Relaxed structures: GeSiC

Hydrostatic pressure was applied to GeSiC. The atoms and the lattice relaxed at each pressure.

GeSiC (P3m1), relaxed in r2SCAN (our DFT code):
{"group": "P3m1", "cell": {"a": 3.34, "c": 8.686}, "sites": [["C", "1b", "1/3", "2/3", 0.8346], ["C", "1c", "2/3", "1/3", 0.4164], ["Ge", "1a", 0, 0, 0.7584], ["Ge", "1b", "1/3", "2/3", 0.062], ["Si", "1a", 0, 0, 0.4808], ["Si", "1c", "2/3", "1/3", 0.1979]]}

GeSiC (P3m1), relaxed in PBEsol (our DFT code):
{"group": "P3m1", "cell": {"a": 3.316, "c": 8.724}, "sites": [["C", "1b", "1/3", "2/3", 0.8338], ["C", "1c", "2/3", "1/3", 0.4177], ["Ge", "1a", 0, 0, 0.7576], ["Ge", "1b", "1/3", "2/3", 0.0599], ["Si", "1a", 0, 0, 0.4808], ["Si", "1c", "2/3", "1/3", 0.2002]]}

GeSiC (P3m1), relaxed in r2SCAN-L (VASP):
{"group": "P3m1", "cell": {"a": 3.366, "c": 8.662}, "sites": [["C", "1b", "1/3", "2/3", 0.8348], ["C", "1c", "2/3", "1/3", 0.4155], ["Ge", "1a", 0, 0, 0.7588], ["Ge", "1b", "1/3", "2/3", 0.0643], ["Si", "1a", 0, 0, 0.4805], ["Si", "1c", "2/3", "1/3", 0.1961]]}

GeSiC (P3m1), relaxed in LDA (CP2K):
{"group": "P3m1", "cell": {"a": 3.288, "c": 8.609}, "sites": [["C", "1b", "1/3", "2/3", 0.8342], ["C", "1c", "2/3", "1/3", 0.4168], ["Ge", "1a", 0, 0, 0.7583], ["Ge", "1b", "1/3", "2/3", 0.0608], ["Si", "1a", 0, 0, 0.4813], ["Si", "1c", "2/3", "1/3", 0.1986]]}

GeSiC (P3m1), at 1.5 GPa, relaxed in r2SCAN (our DFT code):
{"group": "P3m1", "cell": {"a": 3.324, "c": 8.67}, "sites": [["C", "1b", "1/3", "2/3", 0.8343], ["C", "1c", "2/3", "1/3", 0.4168], ["Ge", "1a", 0, 0, 0.7581], ["Ge", "1b", "1/3", "2/3", 0.0614], ["Si", "1a", 0, 0, 0.4809], ["Si", "1c", "2/3", "1/3", 0.1985]]}

GeSiC (P3m1), at 1.5 GPa, relaxed in PBEsol (our DFT code):
{"group": "P3m1", "cell": {"a": 3.298, "c": 8.713}, "sites": [["C", "1b", "1/3", "2/3", 0.8335], ["C", "1c", "2/3", "1/3", 0.4182], ["Ge", "1a", 0, 0, 0.7571], ["Ge", "1b", "1/3", "2/3", 0.0591], ["Si", "1a", 0, 0, 0.4811], ["Si", "1c", "2/3", "1/3", 0.2011]]}

GeSiC (P3m1), at 1.5 GPa, relaxed in LDA (CP2K):
{"group": "P3m1", "cell": {"a": 3.275, "c": 8.587}, "sites": [["C", "1b", "1/3", "2/3", 0.834], ["C", "1c", "2/3", "1/3", 0.4171], ["Ge", "1a", 0, 0, 0.7581], ["Ge", "1b", "1/3", "2/3", 0.0605], ["Si", "1a", 0, 0, 0.4814], ["Si", "1c", "2/3", "1/3", 0.1989]]}

GeSiC (P3m1), at 3 GPa, relaxed in r2SCAN (our DFT code):
{"group": "P3m1", "cell": {"a": 3.31, "c": 8.649}, "sites": [["C", "1b", "1/3", "2/3", 0.8341], ["C", "1c", "2/3", "1/3", 0.4171], ["Ge", "1a", 0, 0, 0.7578], ["Ge", "1b", "1/3", "2/3", 0.0611], ["Si", "1a", 0, 0, 0.481], ["Si", "1c", "2/3", "1/3", 0.1988]]}

GeSiC (P3m1), at 3 GPa, relaxed in PBEsol (our DFT code):
{"group": "P3m1", "cell": {"a": 3.281, "c": 8.703}, "sites": [["C", "1b", "1/3", "2/3", 0.8332], ["C", "1c", "2/3", "1/3", 0.4186], ["Ge", "1a", 0, 0, 0.7567], ["Ge", "1b", "1/3", "2/3", 0.0584], ["Si", "1a", 0, 0, 0.4813], ["Si", "1c", "2/3", "1/3", 0.2018]]}

GeSiC (P3m1), at 3 GPa, relaxed in LDA (CP2K):
{"group": "P3m1", "cell": {"a": 3.263, "c": 8.567}, "sites": [["C", "1b", "1/3", "2/3", 0.8338], ["C", "1c", "2/3", "1/3", 0.4175], ["Ge", "1a", 0, 0, 0.7578], ["Ge", "1b", "1/3", "2/3", 0.0602], ["Si", "1a", 0, 0, 0.4815], ["Si", "1c", "2/3", "1/3", 0.1992]]}

GeSiC (P3m1), at 6 GPa, relaxed in r2SCAN (our DFT code):
{"group": "P3m1", "cell": {"a": 3.286, "c": 8.607}, "sites": [["C", "1b", "1/3", "2/3", 0.8337], ["C", "1c", "2/3", "1/3", 0.4177], ["Ge", "1a", 0, 0, 0.7574], ["Ge", "1b", "1/3", "2/3", 0.0605], ["Si", "1a", 0, 0, 0.4812], ["Si", "1c", "2/3", "1/3", 0.1994]]}

GeSiC (P3m1), at 6 GPa, relaxed in PBEsol (our DFT code):
{"group": "P3m1", "cell": {"a": 3.253, "c": 8.674}, "sites": [["C", "1b", "1/3", "2/3", 0.8328], ["C", "1c", "2/3", "1/3", 0.4193], ["Ge", "1a", 0, 0, 0.7561], ["Ge", "1b", "1/3", "2/3", 0.0574], ["Si", "1a", 0, 0, 0.4817], ["Si", "1c", "2/3", "1/3", 0.2028]]}

GeSiC (P3m1), at 6 GPa, relaxed in LDA (CP2K):
{"group": "P3m1", "cell": {"a": 3.236, "c": 8.538}, "sites": [["C", "1b", "1/3", "2/3", 0.8334], ["C", "1c", "2/3", "1/3", 0.4181], ["Ge", "1a", 0, 0, 0.7573], ["Ge", "1b", "1/3", "2/3", 0.0593], ["Si", "1a", 0, 0, 0.4818], ["Si", "1c", "2/3", "1/3", 0.2002]]}
